Triclinic CdHgIn2F10 from first principles

This crystal was modelled from ZnInF5 (C2/c) by replacing 50% of the Zn by Hg in an ordered pattern, then replacing Zn by Cd.

Our DFT code relaxed the cell in PBEsol, with our DFT code's soft PAW datasets, plane waves to 420 eV, Gaussian smearing of 0.02 eV. That geometry also served for the hybrid HSE06 (our DFT code). A copy was also relaxed with the machine-learned potential SevenNet-0.

Computing times, on virtual CPUs of a shared AMD EPYC server
Method | k-points | One run
PBEsol (our DFT code) | 5×5×3 | 55 s on 1 CPU
r2SCAN (our DFT code) | 5×5×3 | 46 s on 1 CPU
DD-r2SCANH (VASP) | 3×3×2 | not given
HSE06 (our DFT code) | 3×3×2 | 62 s on 1 CPU
SevenNet-0 | n/a | under 1 s on 1 CPU
One run is the wall time to compute the 14-atom cell from scratch, at fixed geometry with those k-points, plus any analysis of its bands, orbitals and charges, which differs between methods. One run of DD-r2SCANH (VASP) leaves out the run for its permittivity. Semilocal runs correct the energies, forces and stresses of HSE06 (our DFT code) for a coarse k-mesh, and a single run's time leaves them out.

Spin-orbit coupling is left out of the properties listed below, though the crystal holds Hg. The HSE06 k-mesh is coarse, which can put its gap about 0.05 eV off.

Property | Method and value
Band gap (eV) | PBEsol gives 2.22, HSE06 gives 4.20
Formation energy (eV/atom) | PBEsol gives −2.134, SevenNet-0 gives −2.129
Volume per atom (Å³) | PBEsol gives 15.98, SevenNet-0 gives 16.89
Mean static permittivity | PBEsol gives 9.1

In PBEsol the gap is direct; the valence edge is mainly F p and Hg d. The hybrid DD-r2SCANH in the program VASP disagrees on the band gap, giving 7.03 eV. Local-orbital PBEsol in the program SIESTA has no result, as its relaxation didn't settle in 14 steps.

At 0 K, PBEsol finds no imaginary vibration at the zone centre.

{"space_group": "P-1 (No. 2)", "abc_angstrom": [5.393, 5.888, 7.954], "angles": [111.11, 94.83, 104.55], "sites": [["F", "2i", 0.143, 0.4291, 0.2352], ["F", "2i", 0.6053, 0.7763, 0.0565], ["F", "2i", 0.6816, 0.1397, 0.4544], ["F", "2i", 0.2951, 0.3879, 0.6241], ["F", "2i", 0.1653, 0.9061, 0.2118], ["Hg", "1a", 0, 0, 0], ["Cd", "1g", 0, 0.5, 0.5], ["In", "2i", 0.4512, 0.7562, 0.2767]]}